Crystal record: LiCoC2O6 (R-3)

LiCoC2O6 was derived from LiFeC2O6 (R-3) by replacing Fe by V, then replacing V by Co.

How was it computed?
Structure relaxed by r2SCAN in our DFT code. Relaxed separately: the hybrid HSE06 (our DFT code) and PBEsol (our DFT code).

Computing times, on virtual CPUs of a shared AMD EPYC server
Method | k-points | One run
r2SCAN (our DFT code) | 8×8×8 | 49 s on 1 CPU
PBEsol (our DFT code) | 8×8×8 | 38 s on 1 CPU
rMS-RPBEl (VASP) | 8×8×8 | not given
r2SCAN (our DFT code, second run) | 8×8×8 | 30 s on 1 CPU
HSE06 (our DFT code) | 8×8×8 | 52 s on 4 CPUs
HSE06 (VASP) | 8×8×8 | not given
RPA@r2SCAN (VASP) | n/a | not given
One run is the wall time to compute the 10-atom cell from scratch, at fixed geometry with those k-points, plus any analysis of its bands, orbitals and charges, which differs between methods. HSE06 (VASP) takes its exact exchange from every second k-point along each axis. The RPA's time for a cell covers about twenty starts of its program, on the primitive cell and several k-meshes, which count as one run.

The properties listed below are for a state with no moment on Co. The formation energy's elemental references include diamond-cubic C.

Where are the atoms?
The crystal is trigonal (R-3). Its primitive cell in POSCAR format:
LiCoC2O6
1.0
2.245 1.2961 4.8716
-2.245 1.2961 4.8716
0 -2.5923 4.8716
Li C O Co
1 2 6 1
Direct
0 0 0
0.7589 0.7589 0.7589
0.2411 0.2411 0.2411
0.0519 0.4813 0.7384
0.9481 0.5187 0.2616
0.4813 0.7384 0.0519
0.5187 0.2616 0.9481
0.7384 0.0519 0.4813
0.2616 0.9481 0.5187
0.5 0.5 0.5

What does the calculation predict?
Property | Method and value
Band gap (eV) | r2SCAN gives 2.19, HSE06 gives 4.31, PBEsol gives 1.31
Formation energy (eV/atom) | r2SCAN gives −1.591, HSE06 gives −1.548, PBEsol gives −1.486
Volume per atom (Å³) | r2SCAN gives 8.51, HSE06 gives 8.57, PBEsol gives 8.48
Bulk modulus (GPa) | r2SCAN gives 95, HSE06 gives 90, PBEsol gives 89

In r2SCAN the gap is indirect; the valence edge is mainly Co d and O p; the conduction edge is mainly Co d and O p. PBEsol+DMFT in the program w2dynamics has no result, as its moments came out too far above those with which the cell was relaxed.

What is known of its stability?
At 0 K, PBEsol finds no imaginary vibration at the zone centre. The RPA's numerical error is about 5 meV per atom in a crystal with a clear gap and 15 in one without (40 in a magnetic metal), or at times three times that, so it doesn't resolve smaller differences. Its formation energies count from magnetic elements whose own energies can be 0.1 to 0.2 eV per atom off. In RPA@r2SCAN (VASP), at the r2SCAN geometry, this crystal's formation energy from the elements is −1.512 eV/atom.